Orthorhombic Y2Ir2MgAl from first principles

This crystal was derived from YIrAl (Imma; itself made from YIr2 by substitution) by making a 1 + 1 superlattice of Al and Mg (001) planes ({001} on the underlying tetragonal axes).

Method
We optimised the atoms and lattice with plane-wave PBEsol in GPAW, keeping the symmetry. We then ran r2SCAN+rVV10 (VASP) on the result. For comparison we relaxed it with the machine-learned potential SevenNet-0.

Computing times, on virtual CPUs of a shared server
Method | k-points | One run
PBEsol (GPAW) | 6×5×4 | 2.1 min on 6 CPUs
r2SCAN+rVV10 (VASP) | 6×5×4 | not given
SevenNet-0 | n/a | under 1 s on 1 CPU
One run is the wall time to compute the 12-atom cell from scratch, at fixed geometry with those k-points, plus any analysis of its bands, orbitals and charges, which differs between methods.

The density of states is a broadened average over interpolated bands, and can be 20% or more from the value at the Fermi level itself.

Structure
The crystal is orthorhombic (Pmma). Its primitive cell in POSCAR format:
Y2Ir2MgAl
1.0
5.3886 0 0
0 5.7032 0
0 0 7.2446
Mg Al Y Ir
2 2 4 4
Direct
0.25 0.75 0.25
0.75 0.75 0.25
0.75 0.25 0.75
0.25 0.25 0.75
0 0.25 0.1343
0.5 0.75 0.6407
0.5 0.25 0.3657
0 0.75 0.8593
0.5 0.003 0.9917
0 0.497 0.5083
0.5 0.497 0.9917
0 0.003 0.5083

Properties
Method | Formation energy (eV/atom) | Volume per atom (Å³) | Bulk modulus (GPa) | Density of states within 0.4 eV of E_F (states/eV per atom)
PBEsol | −0.639 | 18.55 | n/a | 0.62
SevenNet-0 | −0.735 | 19.46 | 110 | n/a
r2SCAN+rVV10 | n/a | n/a | n/a | 0.56

It has no band gap in PBEsol, and the states at the Fermi level are mainly Ir d and Y d.

Stability
At 0 K, SevenNet-0 finds no imaginary vibration in a supercell of 48 atoms.